Tetragonal ThGaSi from first principles

The starting structure is that of ThGa2 (I4_1/amd), with half of the Ga replaced by Si in one ordered arrangement.

Structure relaxed by r2SCAN in our DFT code. Relaxed separately: PBEsol (our DFT code) and the machine-learned potential MACE-MPA-0.

Computing times, on virtual CPUs of a shared Intel Xeon (Granite Rapids) server
Method | k-points | One run
r2SCAN (our DFT code) | 9×9×9 | 1.9 min on 2 CPUs
r2SCAN (VASP) | 9×9×9 | not given
PBEsol (our DFT code) | 9×9×9 | 96 s on 1 CPU
r2SCAN+D3(BJ)-ATM (our DFT code) | 9×9×9 | 3.1 min on 1 CPU
MACE-MPA-0 | n/a | under 1 s on 1 CPU
One run is the wall time to compute the 6-atom cell from scratch, at fixed geometry with those k-points, plus any analysis of its bands, orbitals and charges, which differs between methods.

The density of states is a broadened average over interpolated bands, and can be 20% or more from the value at the Fermi level itself.

Property | r2SCAN | PBEsol | MACE-MPA-0
Formation energy (eV/atom) | −0.653 | −0.647 | −0.646
Volume per atom (Å³) | 21.39 | 20.79 | 21.33
Bulk modulus (GPa) | n/a | 109 | 107
Density of states at E_F (states/eV per atom) | 0.65 | 0.69 | n/a
Shear modulus (GPa) | n/a | 51 | 59
Debye temperature from elasticity (K) | n/a | 292 | 314
Highest phonon at Γ (cm⁻¹) | n/a | 380 | 396

It has no band gap in r2SCAN, and the states at the Fermi level are mainly Th d and Th f.

At 0 K, PBEsol finds no imaginary vibration at the zone centre.

The crystal is tetragonal (I-4m2). Its primitive cell in extended XYZ format, in Å:
6
Lattice="4.23 0 0 0 -4.23 0 -2.115 -2.115 -7.1716" pbc="T T T"
Si 2.115 -2.115 -5.991
Si 0 -4.23 -1.181
Ga 2.115 -4.23 -2.365
Ga 2.115 -4.23 -4.806
Th 2.115 -2.115 0
Th 0 -2.115 -3.586